Relaxed structures: HfZrO4

One point defect at a time was put into HfZrO4: O vacancy; Hf interstitial. The perfect cell has 24 atoms. Its lattice was held, and the atoms relaxed.

A neutral O vacancy in HfZrO4 (I41/a), 24-atom cell, relaxed in PBE (Quantum ESPRESSO):
23
Lattice="3.6121 0 -5.2604 -3.6121 0 -5.2604 0 7.2241 0" pbc="T T T"
O 0.004 1.818 -8.929
O 0.034 5.424 -8.905
Zr -1.8 1.799 -7.882
Hf 1.821 1.802 -7.85
O -1.885 0.027 -6.866
O -1.819 3.578 -6.876
O 1.752 3.633 -6.878
O 1.825 7.2 -6.864
O 0.031 1.784 -6.314
O -0.153 5.419 -6.166
Hf 0.017 3.584 -5.296
Hf -3.598 7.195 -5.272
Zr -3.593 3.637 -5.235
Zr 0.015 7.205 -5.245
O -1.756 3.671 -4.236
O 1.779 3.763 -4.238
O 1.813 7.101 -4.224
O -1.791 7.187 -4.226
O 0.016 1.825 -3.665
Zr -1.683 5.425 -2.693
Hf 1.803 5.421 -2.648
O 0.02 5.403 -1.096
O -0.088 1.816 -0.995

A neutral Hf interstitial in HfZrO4 (I41/a), 24-atom cell, relaxed in r2SCAN (VASP):
25
Lattice="3.5825 0 -5.201 -3.5825 0 -5.201 0 7.165 0" pbc="T T T"
O -0.071 1.797 -8.84
O 0.087 5.339 -8.767
Zr -1.791 1.791 -7.592
Hf 1.791 5.374 -7.452
O 1.793 0.099 -6.587
O 1.789 3.484 -6.587
O -1.791 3.664 -6.582
O -1.791 7.083 -6.582
O -0.044 1.804 -6.301
O 0.157 5.352 -6.126
Zr 0.093 0.11 -5.098
Hf 3.486 0.134 -5.114
Hf 0.097 3.449 -5.114
Zr 3.489 3.472 -5.098
Zr -1.791 5.374 -5.081
O -1.824 0.151 -4.004
O -1.758 3.431 -4.004
O 1.759 3.634 -3.954
O 1.823 7.113 -3.954
O 0.071 1.785 -3.639
O -0.087 5.409 -3.566
Hf 1.791 5.374 -2.711
Hf -1.791 1.791 -2.644
O 0.044 1.778 -1.1
O -0.157 5.396 -0.925

A neutral Hf interstitial in HfZrO4 (I41/a), 24-atom cell, relaxed in PBE (Quantum ESPRESSO):
25
Lattice="3.6121 0 -5.2604 -3.6121 0 -5.2604 0 7.2241 0" pbc="T T T"
O -0.082 1.802 -8.935
O 0.098 5.404 -8.873
Zr -1.806 1.806 -7.655
Hf 1.806 5.418 -7.529
O 1.819 0.105 -6.663
O 1.793 3.507 -6.663
O -1.793 3.696 -6.657
O -1.819 7.14 -6.657
O -0.053 1.805 -6.368
O 0.151 5.412 -6.189
Zr 0.094 0.116 -5.155
Hf 3.507 0.139 -5.17
Hf 0.105 3.473 -5.17
Zr 3.518 3.496 -5.155
Zr -1.806 5.418 -5.14
O -1.823 0.15 -4.063
O -1.789 3.462 -4.063
O 1.792 3.668 -4.005
O 1.82 7.168 -4.005
O 0.082 1.81 -3.674
O -0.098 5.432 -3.613
Hf 1.806 5.418 -2.753
Hf -1.806 1.806 -2.687
O 0.053 1.807 -1.108
O -0.151 5.424 -0.929
